Relaxed structures: TaNb3AsBi3

A uniaxial stress strained TaNb3AsBi3 along [010]. Positive strain is tensile. Indices refer to the conventional cell of the ordered crystal (Pmm2). The atoms and the rest of the lattice relaxed, so that the only stress is the imposed one.

TaNb3AsBi3 (Pmm2), relaxed in optPBE-vdW (VASP):
{"group": "Pmm2", "cell": {"a": 3.726, "b": 3.756, "c": 12.692}, "sites": [["As", "1d", 0.5, 0.5, 0.4177], ["Bi", "1a", 0, 0, 0.9179], ["Bi", "1b", 0, 0.5, 0.6569], ["Bi", "1c", 0.5, 0, 0.1771], ["Nb", "1a", 0, 0, 0.4815], ["Nb", "1b", 0, 0.5, 0.2684], ["Nb", "1d", 0.5, 0.5, 0.005], ["Ta", "1c", 0.5, 0, 0.745]]}

TaNb3AsBi3 (Pmm2), relaxed in HISS (our DFT code):
{"group": "Pmm2", "cell": {"a": 3.652, "b": 3.701, "c": 12.431}, "sites": [["As", "1d", 0.5, 0.5, 0.4176], ["Bi", "1a", 0, 0, 0.9182], ["Bi", "1b", 0, 0.5, 0.6572], ["Bi", "1c", 0.5, 0, 0.1771], ["Nb", "1a", 0, 0, 0.4826], ["Nb", "1b", 0, 0.5, 0.2677], ["Nb", "1d", 0.5, 0.5, 0.0048], ["Ta", "1c", 0.5, 0, 0.7443]]}

TaNb3AsBi3 (Pmm2), -2.4% uniaxial strain along [010], relaxed in r2SCAN (our DFT code):
{"group": "Pmm2", "cell": {"a": 3.635, "b": 3.728, "c": 12.74}, "sites": [["As", "1d", 0.5, 0.5, 0.583], ["Bi", "1a", 0, 0, 0.0835], ["Bi", "1b", 0, 0.5, 0.8235], ["Bi", "1c", 0.5, 0, 0.343], ["Nb", "1a", 0, 0, 0.5187], ["Nb", "1c", 0.5, 0, 0.7296], ["Nb", "1d", 0.5, 0.5, 0.9964], ["Ta", "1b", 0, 0.5, 0.253]]}

TaNb3AsBi3 (Pmm2), -2.4% uniaxial strain along [010], relaxed in PBEsol (our DFT code):
{"group": "Pmm2", "cell": {"a": 3.616, "b": 3.71, "c": 12.558}, "sites": [["As", "1d", 0.5, 0.5, 0.5827], ["Bi", "1a", 0, 0, 0.0827], ["Bi", "1b", 0, 0.5, 0.823], ["Bi", "1c", 0.5, 0, 0.343], ["Nb", "1a", 0, 0, 0.5192], ["Nb", "1c", 0.5, 0, 0.7305], ["Nb", "1d", 0.5, 0.5, 0.9965], ["Ta", "1b", 0, 0.5, 0.2528]]}

TaNb3AsBi3 (Pmm2), -2.4% uniaxial strain along [010], relaxed in optPBE-vdW (VASP):
{"group": "Pmm2", "cell": {"a": 3.665, "b": 3.769, "c": 12.814}, "sites": [["As", "1d", 0.5, 0.5, 0.583], ["Bi", "1a", 0, 0, 0.0829], ["Bi", "1b", 0, 0.5, 0.8233], ["Bi", "1c", 0.5, 0, 0.3433], ["Nb", "1a", 0, 0, 0.5196], ["Nb", "1c", 0.5, 0, 0.7297], ["Nb", "1d", 0.5, 0.5, 0.9963], ["Ta", "1b", 0, 0.5, 0.2525]]}

TaNb3AsBi3 (Pmm2), -2.4% uniaxial strain along [010], relaxed in HSE06 (our DFT code):
{"group": "Pmm2", "cell": {"a": 3.625, "b": 3.703, "c": 12.594}, "sites": [["As", "1d", 0.5, 0.5, 0.5831], ["Bi", "1a", 0, 0, 0.0826], ["Bi", "1b", 0, 0.5, 0.8231], ["Bi", "1c", 0.5, 0, 0.343], ["Nb", "1a", 0, 0, 0.5185], ["Nb", "1c", 0.5, 0, 0.7306], ["Nb", "1d", 0.5, 0.5, 0.9961], ["Ta", "1b", 0, 0.5, 0.2535]]}

TaNb3AsBi3 (Pmm2), -2.4% uniaxial strain along [010], relaxed in HISS (our DFT code):
{"group": "Pmm2", "cell": {"a": 3.611, "b": 3.69, "c": 12.553}, "sites": [["As", "1d", 0.5, 0.5, 0.5831], ["Bi", "1a", 0, 0, 0.0827], ["Bi", "1b", 0, 0.5, 0.8232], ["Bi", "1c", 0.5, 0, 0.3429], ["Nb", "1a", 0, 0, 0.5183], ["Nb", "1c", 0.5, 0, 0.7305], ["Nb", "1d", 0.5, 0.5, 0.9964], ["Ta", "1b", 0, 0.5, 0.2535]]}

TaNb3AsBi3 (Pmm2), -1.2% uniaxial strain along [010], relaxed in r2SCAN (our DFT code):
{"group": "Pmm2", "cell": {"a": 3.679, "b": 3.708, "c": 12.679}, "sites": [["As", "1d", 0.5, 0.5, 0.5827], ["Bi", "1a", 0, 0, 0.083], ["Bi", "1b", 0, 0.5, 0.8233], ["Bi", "1c", 0.5, 0, 0.3429], ["Nb", "1a", 0, 0, 0.5182], ["Nb", "1c", 0.5, 0, 0.7305], ["Nb", "1d", 0.5, 0.5, 0.9958], ["Ta", "1b", 0, 0.5, 0.2541]]}

TaNb3AsBi3 (Pmm2), -1.2% uniaxial strain along [010], relaxed in PBEsol (our DFT code):
{"group": "Pmm2", "cell": {"a": 3.66, "b": 3.688, "c": 12.5}, "sites": [["As", "1d", 0.5, 0.5, 0.5824], ["Bi", "1a", 0, 0, 0.0823], ["Bi", "1b", 0, 0.5, 0.8228], ["Bi", "1c", 0.5, 0, 0.343], ["Nb", "1a", 0, 0, 0.5187], ["Nb", "1c", 0.5, 0, 0.7314], ["Nb", "1d", 0.5, 0.5, 0.9959], ["Ta", "1b", 0, 0.5, 0.2541]]}

TaNb3AsBi3 (Pmm2), -1.2% uniaxial strain along [010], relaxed in optPBE-vdW (VASP):
{"group": "Pmm2", "cell": {"a": 3.71, "b": 3.747, "c": 12.754}, "sites": [["As", "1d", 0.5, 0.5, 0.5826], ["Bi", "1a", 0, 0, 0.0825], ["Bi", "1b", 0, 0.5, 0.8231], ["Bi", "1c", 0.5, 0, 0.3432], ["Nb", "1a", 0, 0, 0.519], ["Nb", "1c", 0.5, 0, 0.7306], ["Nb", "1d", 0.5, 0.5, 0.9957], ["Ta", "1b", 0, 0.5, 0.2538]]}

TaNb3AsBi3 (Pmm2), -1.2% uniaxial strain along [010], relaxed in HSE06 (our DFT code):
{"group": "Pmm2", "cell": {"a": 3.67, "b": 3.684, "c": 12.534}, "sites": [["As", "1d", 0.5, 0.5, 0.5827], ["Bi", "1a", 0, 0, 0.0822], ["Bi", "1b", 0, 0.5, 0.8229], ["Bi", "1c", 0.5, 0, 0.343], ["Nb", "1a", 0, 0, 0.5181], ["Nb", "1c", 0.5, 0, 0.7315], ["Nb", "1d", 0.5, 0.5, 0.9956], ["Ta", "1b", 0, 0.5, 0.2546]]}

TaNb3AsBi3 (Pmm2), -1.2% uniaxial strain along [010], relaxed in HISS (our DFT code):
{"group": "Pmm2", "cell": {"a": 3.656, "b": 3.671, "c": 12.494}, "sites": [["As", "1d", 0.5, 0.5, 0.5827], ["Bi", "1a", 0, 0, 0.0823], ["Bi", "1b", 0, 0.5, 0.823], ["Bi", "1c", 0.5, 0, 0.3429], ["Nb", "1a", 0, 0, 0.5179], ["Nb", "1c", 0.5, 0, 0.7314], ["Nb", "1d", 0.5, 0.5, 0.9958], ["Ta", "1b", 0, 0.5, 0.2546]]}

TaNb3AsBi3 (Pmm2), +1.2% uniaxial strain along [010], relaxed in r2SCAN (our DFT code):
{"group": "Pmm2", "cell": {"a": 3.671, "b": 3.769, "c": 12.555}, "sites": [["As", "1d", 0.5, 0.5, 0.4179], ["Bi", "1a", 0, 0, 0.9179], ["Bi", "1b", 0, 0.5, 0.6573], ["Bi", "1c", 0.5, 0, 0.177], ["Nb", "1a", 0, 0, 0.4827], ["Nb", "1b", 0, 0.5, 0.2677], ["Nb", "1d", 0.5, 0.5, 0.0052], ["Ta", "1c", 0.5, 0, 0.7437]]}

TaNb3AsBi3 (Pmm2), +1.2% uniaxial strain along [010], relaxed in PBEsol (our DFT code):
{"group": "Pmm2", "cell": {"a": 3.646, "b": 3.749, "c": 12.385}, "sites": [["As", "1d", 0.5, 0.5, 0.4183], ["Bi", "1a", 0, 0, 0.9186], ["Bi", "1b", 0, 0.5, 0.6571], ["Bi", "1c", 0.5, 0, 0.1775], ["Nb", "1a", 0, 0, 0.4823], ["Nb", "1b", 0, 0.5, 0.2667], ["Nb", "1d", 0.5, 0.5, 0.0054], ["Ta", "1c", 0.5, 0, 0.7435]]}

TaNb3AsBi3 (Pmm2), +1.2% uniaxial strain along [010], relaxed in optPBE-vdW (VASP):
{"group": "Pmm2", "cell": {"a": 3.707, "b": 3.8, "c": 12.632}, "sites": [["As", "1d", 0.5, 0.5, 0.418], ["Bi", "1a", 0, 0, 0.9184], ["Bi", "1b", 0, 0.5, 0.657], ["Bi", "1c", 0.5, 0, 0.1773], ["Nb", "1a", 0, 0, 0.482], ["Nb", "1b", 0, 0.5, 0.2675], ["Nb", "1d", 0.5, 0.5, 0.0055], ["Ta", "1c", 0.5, 0, 0.7439]]}

TaNb3AsBi3 (Pmm2), +1.2% uniaxial strain along [010], relaxed in HSE06 (our DFT code):
{"group": "Pmm2", "cell": {"a": 3.648, "b": 3.759, "c": 12.407}, "sites": [["As", "1d", 0.5, 0.5, 0.4179], ["Bi", "1a", 0, 0, 0.9188], ["Bi", "1b", 0, 0.5, 0.6572], ["Bi", "1c", 0.5, 0, 0.1774], ["Nb", "1a", 0, 0, 0.4829], ["Nb", "1b", 0, 0.5, 0.2666], ["Nb", "1d", 0.5, 0.5, 0.0055], ["Ta", "1c", 0.5, 0, 0.7432]]}

TaNb3AsBi3 (Pmm2), +1.2% uniaxial strain along [010], relaxed in HISS (our DFT code):
{"group": "Pmm2", "cell": {"a": 3.636, "b": 3.745, "c": 12.368}, "sites": [["As", "1d", 0.5, 0.5, 0.4179], ["Bi", "1a", 0, 0, 0.9187], ["Bi", "1b", 0, 0.5, 0.6573], ["Bi", "1c", 0.5, 0, 0.1773], ["Nb", "1a", 0, 0, 0.483], ["Nb", "1b", 0, 0.5, 0.2667], ["Nb", "1d", 0.5, 0.5, 0.0053], ["Ta", "1c", 0.5, 0, 0.7433]]}

TaNb3AsBi3 (Pmm2), +2.4% uniaxial strain along [010], relaxed in r2SCAN (our DFT code):
{"group": "Pmm2", "cell": {"a": 3.653, "b": 3.813, "c": 12.495}, "sites": [["As", "1d", 0.5, 0.5, 0.4182], ["Bi", "1a", 0, 0, 0.9183], ["Bi", "1b", 0, 0.5, 0.6575], ["Bi", "1c", 0.5, 0, 0.1771], ["Nb", "1a", 0, 0, 0.4833], ["Nb", "1b", 0, 0.5, 0.2667], ["Nb", "1d", 0.5, 0.5, 0.0057], ["Ta", "1c", 0.5, 0, 0.7426]]}

TaNb3AsBi3 (Pmm2), +2.4% uniaxial strain along [010], relaxed in PBEsol (our DFT code):
{"group": "Pmm2", "cell": {"a": 3.626, "b": 3.794, "c": 12.323}, "sites": [["As", "1d", 0.5, 0.5, 0.4187], ["Bi", "1a", 0, 0, 0.9191], ["Bi", "1b", 0, 0.5, 0.6572], ["Bi", "1c", 0.5, 0, 0.1777], ["Nb", "1a", 0, 0, 0.4829], ["Nb", "1b", 0, 0.5, 0.2657], ["Nb", "1d", 0.5, 0.5, 0.0059], ["Ta", "1c", 0.5, 0, 0.7423]]}

TaNb3AsBi3 (Pmm2), +2.4% uniaxial strain along [010], relaxed in optPBE-vdW (VASP):
{"group": "Pmm2", "cell": {"a": 3.688, "b": 3.845, "c": 12.571}, "sites": [["As", "1d", 0.5, 0.5, 0.4183], ["Bi", "1a", 0, 0, 0.9188], ["Bi", "1b", 0, 0.5, 0.6571], ["Bi", "1c", 0.5, 0, 0.1774], ["Nb", "1a", 0, 0, 0.4826], ["Nb", "1b", 0, 0.5, 0.2665], ["Nb", "1d", 0.5, 0.5, 0.0061], ["Ta", "1c", 0.5, 0, 0.7427]]}

TaNb3AsBi3 (Pmm2), +2.4% uniaxial strain along [010], relaxed in HSE06 (our DFT code):
{"group": "Pmm2", "cell": {"a": 3.631, "b": 3.803, "c": 12.344}, "sites": [["As", "1d", 0.5, 0.5, 0.4182], ["Bi", "1a", 0, 0, 0.9192], ["Bi", "1b", 0, 0.5, 0.6574], ["Bi", "1c", 0.5, 0, 0.1775], ["Nb", "1a", 0, 0, 0.4834], ["Nb", "1b", 0, 0.5, 0.2657], ["Nb", "1d", 0.5, 0.5, 0.0058], ["Ta", "1c", 0.5, 0, 0.7422]]}

TaNb3AsBi3 (Pmm2), +2.4% uniaxial strain along [010], relaxed in HISS (our DFT code):
{"group": "Pmm2", "cell": {"a": 3.62, "b": 3.789, "c": 12.306}, "sites": [["As", "1d", 0.5, 0.5, 0.4181], ["Bi", "1a", 0, 0, 0.9191], ["Bi", "1b", 0, 0.5, 0.6575], ["Bi", "1c", 0.5, 0, 0.1774], ["Nb", "1a", 0, 0, 0.4835], ["Nb", "1b", 0, 0.5, 0.2658], ["Nb", "1d", 0.5, 0.5, 0.0057], ["Ta", "1c", 0.5, 0, 0.7423]]}

TaNb3AsBi3 (Pmm2), +2.4% uniaxial strain along [010], other dimensions held, relaxed in r2SCAN (our DFT code):
{"group": "Pmm2", "cell": {"a": 3.689, "b": 3.813, "c": 12.617}, "sites": [["As", "1d", 0.5, 0.5, 0.4177], ["Bi", "1a", 0, 0, 0.918], ["Bi", "1b", 0, 0.5, 0.6575], ["Bi", "1c", 0.5, 0, 0.1771], ["Nb", "1a", 0, 0, 0.4828], ["Nb", "1b", 0, 0.5, 0.2677], ["Nb", "1d", 0.5, 0.5, 0.0054], ["Ta", "1c", 0.5, 0, 0.7433]]}

TaNb3AsBi3 (Pmm2), +2.4% uniaxial strain along [010], other dimensions held, relaxed in PBEsol (our DFT code):
{"group": "Pmm2", "cell": {"a": 3.666, "b": 3.794, "c": 12.443}, "sites": [["As", "1d", 0.5, 0.5, 0.4182], ["Bi", "1a", 0, 0, 0.9188], ["Bi", "1b", 0, 0.5, 0.6573], ["Bi", "1c", 0.5, 0, 0.1777], ["Nb", "1a", 0, 0, 0.4824], ["Nb", "1b", 0, 0.5, 0.2667], ["Nb", "1d", 0.5, 0.5, 0.0056], ["Ta", "1c", 0.5, 0, 0.743]]}

TaNb3AsBi3 (Pmm2), +2.4% uniaxial strain along [010], other dimensions held, relaxed in optPBE-vdW (VASP):
{"group": "Pmm2", "cell": {"a": 3.727, "b": 3.845, "c": 12.694}, "sites": [["As", "1d", 0.5, 0.5, 0.4178], ["Bi", "1a", 0, 0, 0.9185], ["Bi", "1b", 0, 0.5, 0.6571], ["Bi", "1c", 0.5, 0, 0.1774], ["Nb", "1a", 0, 0, 0.4821], ["Nb", "1b", 0, 0.5, 0.2675], ["Nb", "1d", 0.5, 0.5, 0.0057], ["Ta", "1c", 0.5, 0, 0.7434]]}

TaNb3AsBi3 (Pmm2), +2.4% uniaxial strain along [010], other dimensions held, relaxed in HSE06 (our DFT code):
{"group": "Pmm2", "cell": {"a": 3.665, "b": 3.803, "c": 12.472}, "sites": [["As", "1d", 0.5, 0.5, 0.4177], ["Bi", "1a", 0, 0, 0.9189], ["Bi", "1b", 0, 0.5, 0.6573], ["Bi", "1c", 0.5, 0, 0.1775], ["Nb", "1a", 0, 0, 0.483], ["Nb", "1b", 0, 0.5, 0.2666], ["Nb", "1d", 0.5, 0.5, 0.0057], ["Ta", "1c", 0.5, 0, 0.7428]]}

TaNb3AsBi3 (Pmm2), +2.4% uniaxial strain along [010], other dimensions held, relaxed in HISS (our DFT code):
{"group": "Pmm2", "cell": {"a": 3.653, "b": 3.789, "c": 12.431}, "sites": [["As", "1d", 0.5, 0.5, 0.4177], ["Bi", "1a", 0, 0, 0.9188], ["Bi", "1b", 0, 0.5, 0.6574], ["Bi", "1c", 0.5, 0, 0.1774], ["Nb", "1a", 0, 0, 0.4831], ["Nb", "1b", 0, 0.5, 0.2667], ["Nb", "1d", 0.5, 0.5, 0.0055], ["Ta", "1c", 0.5, 0, 0.7429]]}
